Relaxed structures: Cd5ZnSeS3Te2

Biaxial strain was applied to Cd5ZnSeS3Te2 in the (010) plane. Positive strain is tensile. Indices refer to the conventional cell of the ordered crystal (Cm). The atoms and the rest of the lattice relaxed, so that the only stress is the imposed one.

Cd5ZnSeS3Te2 (Cm), relaxed in r2SCAN+D4:
{"group": "Cm", "cell": {"a": 15.765, "b": 4.28, "c": 10.183, "beta": 105.2}, "sites": [["Cd", "2a", 0.0671, 0, 0.5946], ["Cd", "2a", 0.1066, 0, 0.2072], ["Cd", "2a", 0.215, 0.5, 0.9383], ["Cd", "2a", 0.3978, 0, 0.2865], ["Cd", "2a", 0.4441, 0, 0.9038], ["S", "2a", 0.0956, 0.5, 0.0676], ["S", "2a", 0.1567, 0.5, 0.6775], ["S", "2a", 0.4895, 0.5, 0.3404], ["Se", "2a", 0.3141, 0, 0.0217], ["Te", "2a", 0.2616, 0, 0.4169], ["Te", "2a", 0.4304, 0.5, 0.7271], ["Zn", "2a", 0.2698, 0.5, 0.57]]}

Cd5ZnSeS3Te2 (Cm), relaxed in HISS+SOC:
{"group": "Cm", "cell": {"a": 15.782, "b": 4.276, "c": 10.181, "beta": 105.18}, "sites": [["Cd", "2a", 0.0664, 0, 0.5956], ["Cd", "2a", 0.1063, 0, 0.2078], ["Cd", "2a", 0.2155, 0.5, 0.9392], ["Cd", "2a", 0.398, 0, 0.2855], ["Cd", "2a", 0.4451, 0, 0.9035], ["S", "2a", 0.0958, 0.5, 0.0678], ["S", "2a", 0.1561, 0.5, 0.678], ["S", "2a", 0.4896, 0.5, 0.3411], ["Se", "2a", 0.3149, 0, 0.0208], ["Te", "2a", 0.2617, 0, 0.4156], ["Te", "2a", 0.4299, 0.5, 0.7274], ["Zn", "2a", 0.2691, 0.5, 0.5694]]}

Cd5ZnSeS3Te2 (Cm), -1% biaxial strain in the (010) plane, relaxed in HSE06:
{"group": "Cm", "cell": {"a": 15.709, "b": 4.348, "c": 10.137, "beta": 105.15}, "sites": [["Cd", "2a", 0.0668, 0, 0.5944], ["Cd", "2a", 0.107, 0, 0.2073], ["Cd", "2a", 0.2156, 0.5, 0.9388], ["Cd", "2a", 0.3984, 0, 0.285], ["Cd", "2a", 0.4451, 0, 0.9032], ["S", "2a", 0.0963, 0.5, 0.0703], ["S", "2a", 0.1546, 0.5, 0.6766], ["S", "2a", 0.4883, 0.5, 0.3392], ["Se", "2a", 0.3132, 0, 0.0195], ["Te", "2a", 0.2625, 0, 0.4181], ["Te", "2a", 0.4308, 0.5, 0.7298], ["Zn", "2a", 0.2695, 0.5, 0.5696]]}

Cd5ZnSeS3Te2 (Cm), -1% biaxial strain in the (010) plane, relaxed in PBEsol:
{"group": "Cm", "cell": {"a": 15.538, "b": 4.301, "c": 10.027, "beta": 105.21}, "sites": [["Cd", "2a", 0.067, 0, 0.5937], ["Cd", "2a", 0.1074, 0, 0.2069], ["Cd", "2a", 0.2151, 0.5, 0.9379], ["Cd", "2a", 0.3985, 0, 0.2859], ["Cd", "2a", 0.4448, 0, 0.9038], ["S", "2a", 0.0966, 0.5, 0.0704], ["S", "2a", 0.1545, 0.5, 0.676], ["S", "2a", 0.4883, 0.5, 0.3383], ["Se", "2a", 0.3127, 0, 0.0199], ["Te", "2a", 0.2627, 0, 0.4194], ["Te", "2a", 0.4311, 0.5, 0.7295], ["Zn", "2a", 0.2697, 0.5, 0.5702]]}

Cd5ZnSeS3Te2 (Cm), -1% biaxial strain in the (010) plane, relaxed in r2SCAN:
{"group": "Cm", "cell": {"a": 15.671, "b": 4.343, "c": 10.121, "beta": 105.17}, "sites": [["Cd", "2a", 0.0673, 0, 0.5937], ["Cd", "2a", 0.1074, 0, 0.207], ["Cd", "2a", 0.215, 0.5, 0.9379], ["Cd", "2a", 0.3983, 0, 0.2854], ["Cd", "2a", 0.4445, 0, 0.9038], ["S", "2a", 0.0963, 0.5, 0.0705], ["S", "2a", 0.1551, 0.5, 0.6757], ["S", "2a", 0.4881, 0.5, 0.3384], ["Se", "2a", 0.3124, 0, 0.0198], ["Te", "2a", 0.2626, 0, 0.4195], ["Te", "2a", 0.4312, 0.5, 0.7299], ["Zn", "2a", 0.2702, 0.5, 0.5701]]}

Cd5ZnSeS3Te2 (Cm), -1% biaxial strain in the (010) plane, relaxed in r2SCAN+D4:
{"group": "Cm", "cell": {"a": 15.607, "b": 4.327, "c": 10.081, "beta": 105.19}, "sites": [["Cd", "2a", 0.0674, 0, 0.5934], ["Cd", "2a", 0.1076, 0, 0.2068], ["Cd", "2a", 0.2147, 0.5, 0.9375], ["Cd", "2a", 0.3984, 0, 0.2856], ["Cd", "2a", 0.4441, 0, 0.9041], ["S", "2a", 0.0962, 0.5, 0.0705], ["S", "2a", 0.1551, 0.5, 0.6755], ["S", "2a", 0.4881, 0.5, 0.3381], ["Se", "2a", 0.312, 0, 0.02], ["Te", "2a", 0.2627, 0, 0.4197], ["Te", "2a", 0.4315, 0.5, 0.7301], ["Zn", "2a", 0.2704, 0.5, 0.5703]]}

Cd5ZnSeS3Te2 (Cm), -1% biaxial strain in the (010) plane, relaxed in HISS+SOC:
{"group": "Cm", "cell": {"a": 15.625, "b": 4.32, "c": 10.08, "beta": 105.18}, "sites": [["Cd", "2a", 0.0668, 0, 0.5947], ["Cd", "2a", 0.1069, 0, 0.2072], ["Cd", "2a", 0.2154, 0.5, 0.9387], ["Cd", "2a", 0.3986, 0, 0.285], ["Cd", "2a", 0.4451, 0, 0.9035], ["S", "2a", 0.0963, 0.5, 0.0702], ["S", "2a", 0.1547, 0.5, 0.6765], ["S", "2a", 0.4884, 0.5, 0.3393], ["Se", "2a", 0.3132, 0, 0.0194], ["Te", "2a", 0.2626, 0, 0.4179], ["Te", "2a", 0.4308, 0.5, 0.7298], ["Zn", "2a", 0.2695, 0.5, 0.5694]]}

Cd5ZnSeS3Te2 (Cm), -2% biaxial strain in the (010) plane, relaxed in HSE06:
{"group": "Cm", "cell": {"a": 15.55, "b": 4.394, "c": 10.034, "beta": 105.15}, "sites": [["Cd", "2a", 0.0671, 0, 0.5932], ["Cd", "2a", 0.108, 0, 0.207], ["Cd", "2a", 0.2154, 0.5, 0.938], ["Cd", "2a", 0.399, 0, 0.284], ["Cd", "2a", 0.4453, 0, 0.9035], ["S", "2a", 0.097, 0.5, 0.0732], ["S", "2a", 0.1529, 0.5, 0.6746], ["S", "2a", 0.4869, 0.5, 0.3369], ["Se", "2a", 0.3112, 0, 0.0177], ["Te", "2a", 0.2637, 0, 0.4209], ["Te", "2a", 0.4319, 0.5, 0.7327], ["Zn", "2a", 0.27, 0.5, 0.5699]]}

Cd5ZnSeS3Te2 (Cm), -2% biaxial strain in the (010) plane, relaxed in PBEsol:
{"group": "Cm", "cell": {"a": 15.381, "b": 4.35, "c": 9.925, "beta": 105.21}, "sites": [["Cd", "2a", 0.0671, 0, 0.5919], ["Cd", "2a", 0.1087, 0, 0.2069], ["Cd", "2a", 0.2146, 0.5, 0.9366], ["Cd", "2a", 0.3989, 0, 0.2845], ["Cd", "2a", 0.4451, 0, 0.9046], ["S", "2a", 0.0974, 0.5, 0.0738], ["S", "2a", 0.1525, 0.5, 0.6736], ["S", "2a", 0.4867, 0.5, 0.3354], ["Se", "2a", 0.3104, 0, 0.0178], ["Te", "2a", 0.2641, 0, 0.4227], ["Te", "2a", 0.4324, 0.5, 0.7329], ["Zn", "2a", 0.2704, 0.5, 0.5709]]}

Cd5ZnSeS3Te2 (Cm), -2% biaxial strain in the (010) plane, relaxed in r2SCAN:
{"group": "Cm", "cell": {"a": 15.513, "b": 4.392, "c": 10.018, "beta": 105.17}, "sites": [["Cd", "2a", 0.0675, 0, 0.5921], ["Cd", "2a", 0.1086, 0, 0.2069], ["Cd", "2a", 0.2145, 0.5, 0.9368], ["Cd", "2a", 0.3988, 0, 0.2841], ["Cd", "2a", 0.4447, 0, 0.9045], ["S", "2a", 0.097, 0.5, 0.0738], ["S", "2a", 0.1533, 0.5, 0.6734], ["S", "2a", 0.4865, 0.5, 0.3357], ["Se", "2a", 0.31, 0, 0.0178], ["Te", "2a", 0.264, 0, 0.4226], ["Te", "2a", 0.4325, 0.5, 0.7333], ["Zn", "2a", 0.2709, 0.5, 0.5708]]}

Cd5ZnSeS3Te2 (Cm), -2% biaxial strain in the (010) plane, relaxed in r2SCAN+D4:
{"group": "Cm", "cell": {"a": 15.45, "b": 4.377, "c": 9.979, "beta": 105.19}, "sites": [["Cd", "2a", 0.0675, 0, 0.5917], ["Cd", "2a", 0.1089, 0, 0.2068], ["Cd", "2a", 0.2141, 0.5, 0.9363], ["Cd", "2a", 0.399, 0, 0.2842], ["Cd", "2a", 0.4443, 0, 0.9049], ["S", "2a", 0.097, 0.5, 0.0741], ["S", "2a", 0.1531, 0.5, 0.673], ["S", "2a", 0.4865, 0.5, 0.3352], ["Se", "2a", 0.3095, 0, 0.0179], ["Te", "2a", 0.2643, 0, 0.423], ["Te", "2a", 0.4329, 0.5, 0.7337], ["Zn", "2a", 0.2711, 0.5, 0.571]]}

Cd5ZnSeS3Te2 (Cm), -2% biaxial strain in the (010) plane, relaxed in HISS+SOC:
{"group": "Cm", "cell": {"a": 15.467, "b": 4.366, "c": 9.978, "beta": 105.18}, "sites": [["Cd", "2a", 0.0671, 0, 0.5936], ["Cd", "2a", 0.1078, 0, 0.2068], ["Cd", "2a", 0.2152, 0.5, 0.938], ["Cd", "2a", 0.3992, 0, 0.2841], ["Cd", "2a", 0.4453, 0, 0.9037], ["S", "2a", 0.097, 0.5, 0.0732], ["S", "2a", 0.1531, 0.5, 0.6746], ["S", "2a", 0.487, 0.5, 0.3371], ["Se", "2a", 0.3112, 0, 0.0177], ["Te", "2a", 0.2637, 0, 0.4206], ["Te", "2a", 0.4318, 0.5, 0.7327], ["Zn", "2a", 0.27, 0.5, 0.5696]]}

Cd5ZnSeS3Te2 (Cm), -3% biaxial strain in the (010) plane, relaxed in HSE06:
{"group": "Cm", "cell": {"a": 15.392, "b": 4.444, "c": 9.932, "beta": 105.15}, "sites": [["Cd", "2a", 0.0672, 0, 0.5914], ["Cd", "2a", 0.1091, 0, 0.2072], ["Cd", "2a", 0.2148, 0.5, 0.9368], ["Cd", "2a", 0.3993, 0, 0.2825], ["Cd", "2a", 0.4457, 0, 0.9042], ["S", "2a", 0.0979, 0.5, 0.0768], ["S", "2a", 0.151, 0.5, 0.6722], ["S", "2a", 0.4852, 0.5, 0.334], ["Se", "2a", 0.3088, 0, 0.0153], ["Te", "2a", 0.2651, 0, 0.4244], ["Te", "2a", 0.4333, 0.5, 0.7362], ["Zn", "2a", 0.2707, 0.5, 0.5707]]}

Cd5ZnSeS3Te2 (Cm), -3% biaxial strain in the (010) plane, relaxed in PBEsol:
{"group": "Cm", "cell": {"a": 15.224, "b": 4.402, "c": 9.824, "beta": 105.21}, "sites": [["Cd", "2a", 0.0669, 0, 0.5896], ["Cd", "2a", 0.1104, 0, 0.2075], ["Cd", "2a", 0.2137, 0.5, 0.9348], ["Cd", "2a", 0.3992, 0, 0.2824], ["Cd", "2a", 0.4456, 0, 0.906], ["S", "2a", 0.0986, 0.5, 0.0781], ["S", "2a", 0.1502, 0.5, 0.6703], ["S", "2a", 0.4847, 0.5, 0.3318], ["Se", "2a", 0.3075, 0, 0.0149], ["Te", "2a", 0.266, 0, 0.4269], ["Te", "2a", 0.4341, 0.5, 0.7373], ["Zn", "2a", 0.2714, 0.5, 0.5723]]}

Cd5ZnSeS3Te2 (Cm), -3% biaxial strain in the (010) plane, relaxed in r2SCAN:
{"group": "Cm", "cell": {"a": 15.354, "b": 4.444, "c": 9.916, "beta": 105.17}, "sites": [["Cd", "2a", 0.0675, 0, 0.59], ["Cd", "2a", 0.1101, 0, 0.2073], ["Cd", "2a", 0.2136, 0.5, 0.9353], ["Cd", "2a", 0.3993, 0, 0.2823], ["Cd", "2a", 0.445, 0, 0.9055], ["S", "2a", 0.0979, 0.5, 0.0778], ["S", "2a", 0.1512, 0.5, 0.6705], ["S", "2a", 0.4847, 0.5, 0.3324], ["Se", "2a", 0.3073, 0, 0.0151], ["Te", "2a", 0.2657, 0, 0.4264], ["Te", "2a", 0.4341, 0.5, 0.7373], ["Zn", "2a", 0.2718, 0.5, 0.5718]]}

Cd5ZnSeS3Te2 (Cm), -3% biaxial strain in the (010) plane, relaxed in r2SCAN+D4:
{"group": "Cm", "cell": {"a": 15.292, "b": 4.43, "c": 9.877, "beta": 105.19}, "sites": [["Cd", "2a", 0.0674, 0, 0.5893], ["Cd", "2a", 0.1106, 0, 0.2074], ["Cd", "2a", 0.2131, 0.5, 0.9346], ["Cd", "2a", 0.3994, 0, 0.2821], ["Cd", "2a", 0.4448, 0, 0.9062], ["S", "2a", 0.098, 0.5, 0.0784], ["S", "2a", 0.1508, 0.5, 0.6698], ["S", "2a", 0.4845, 0.5, 0.3315], ["Se", "2a", 0.3066, 0, 0.0149], ["Te", "2a", 0.2662, 0, 0.4271], ["Te", "2a", 0.4346, 0.5, 0.738], ["Zn", "2a", 0.2722, 0.5, 0.5723]]}

Cd5ZnSeS3Te2 (Cm), -3% biaxial strain in the (010) plane, relaxed in HISS+SOC:
{"group": "Cm", "cell": {"a": 15.309, "b": 4.416, "c": 9.876, "beta": 105.18}, "sites": [["Cd", "2a", 0.0672, 0, 0.5921], ["Cd", "2a", 0.109, 0, 0.2067], ["Cd", "2a", 0.2148, 0.5, 0.9369], ["Cd", "2a", 0.3998, 0, 0.2828], ["Cd", "2a", 0.4455, 0, 0.9043], ["S", "2a", 0.0978, 0.5, 0.0766], ["S", "2a", 0.1512, 0.5, 0.6722], ["S", "2a", 0.4855, 0.5, 0.3343], ["Se", "2a", 0.3088, 0, 0.0156], ["Te", "2a", 0.2651, 0, 0.4239], ["Te", "2a", 0.433, 0.5, 0.7361], ["Zn", "2a", 0.2706, 0.5, 0.5702]]}

Cd5ZnSeS3Te2 (Cm), -3% biaxial strain in the (010) plane, other dimensions held, relaxed in HSE06:
{"group": "Cm", "cell": {"a": 15.392, "b": 4.304, "c": 9.932, "beta": 105.15}, "sites": [["Cd", "2a", 0.0674, 0, 0.5925], ["Cd", "2a", 0.1085, 0, 0.2064], ["Cd", "2a", 0.2146, 0.5, 0.9372], ["Cd", "2a", 0.3992, 0, 0.2854], ["Cd", "2a", 0.444, 0, 0.9044], ["S", "2a", 0.0965, 0.5, 0.0719], ["S", "2a", 0.1532, 0.5, 0.6752], ["S", "2a", 0.4876, 0.5, 0.3367], ["Se", "2a", 0.3109, 0, 0.0196], ["Te", "2a", 0.2635, 0, 0.4204], ["Te", "2a", 0.4323, 0.5, 0.7315], ["Zn", "2a", 0.2704, 0.5, 0.5706]]}

Cd5ZnSeS3Te2 (Cm), -3% biaxial strain in the (010) plane, other dimensions held, relaxed in PBEsol:
{"group": "Cm", "cell": {"a": 15.224, "b": 4.256, "c": 9.824, "beta": 105.21}, "sites": [["Cd", "2a", 0.067, 0, 0.5905], ["Cd", "2a", 0.1099, 0, 0.2065], ["Cd", "2a", 0.2133, 0.5, 0.9351], ["Cd", "2a", 0.3992, 0, 0.2858], ["Cd", "2a", 0.4433, 0, 0.9062], ["S", "2a", 0.0966, 0.5, 0.0723], ["S", "2a", 0.1528, 0.5, 0.6736], ["S", "2a", 0.4877, 0.5, 0.3345], ["Se", "2a", 0.3095, 0, 0.02], ["Te", "2a", 0.2644, 0, 0.4226], ["Te", "2a", 0.4332, 0.5, 0.7324], ["Zn", "2a", 0.2713, 0.5, 0.5724]]}

Cd5ZnSeS3Te2 (Cm), -3% biaxial strain in the (010) plane, other dimensions held, relaxed in r2SCAN:
{"group": "Cm", "cell": {"a": 15.354, "b": 4.298, "c": 9.916, "beta": 105.17}, "sites": [["Cd", "2a", 0.0677, 0, 0.591], ["Cd", "2a", 0.1095, 0, 0.2065], ["Cd", "2a", 0.2132, 0.5, 0.9356], ["Cd", "2a", 0.3991, 0, 0.2854], ["Cd", "2a", 0.4429, 0, 0.9057], ["S", "2a", 0.0961, 0.5, 0.0723], ["S", "2a", 0.1538, 0.5, 0.6736], ["S", "2a", 0.4875, 0.5, 0.3352], ["Se", "2a", 0.3094, 0, 0.0198], ["Te", "2a", 0.2641, 0, 0.4222], ["Te", "2a", 0.4333, 0.5, 0.7324], ["Zn", "2a", 0.2717, 0.5, 0.5718]]}

Cd5ZnSeS3Te2 (Cm), -3% biaxial strain in the (010) plane, other dimensions held, relaxed in r2SCAN+D4:
{"group": "Cm", "cell": {"a": 15.292, "b": 4.28, "c": 9.877, "beta": 105.19}, "sites": [["Cd", "2a", 0.0676, 0, 0.5903], ["Cd", "2a", 0.1101, 0, 0.2066], ["Cd", "2a", 0.2125, 0.5, 0.9349], ["Cd", "2a", 0.3992, 0, 0.2854], ["Cd", "2a", 0.4423, 0, 0.9064], ["S", "2a", 0.096, 0.5, 0.0725], ["S", "2a", 0.1536, 0.5, 0.673], ["S", "2a", 0.4875, 0.5, 0.3344], ["Se", "2a", 0.3086, 0, 0.02], ["Te", "2a", 0.2646, 0, 0.4228], ["Te", "2a", 0.4339, 0.5, 0.733], ["Zn", "2a", 0.2722, 0.5, 0.5724]]}

Cd5ZnSeS3Te2 (Cm), -3% biaxial strain in the (010) plane, other dimensions held, relaxed in HISS+SOC:
{"group": "Cm", "cell": {"a": 15.309, "b": 4.276, "c": 9.876, "beta": 105.18}, "sites": [["Cd", "2a", 0.0673, 0, 0.593], ["Cd", "2a", 0.1083, 0, 0.2064], ["Cd", "2a", 0.2144, 0.5, 0.9371], ["Cd", "2a", 0.3994, 0, 0.2853], ["Cd", "2a", 0.444, 0, 0.9047], ["S", "2a", 0.0965, 0.5, 0.0718], ["S", "2a", 0.1534, 0.5, 0.6751], ["S", "2a", 0.4878, 0.5, 0.3369], ["Se", "2a", 0.3109, 0, 0.0195], ["Te", "2a", 0.2637, 0, 0.4201], ["Te", "2a", 0.4321, 0.5, 0.7316], ["Zn", "2a", 0.2704, 0.5, 0.5703]]}
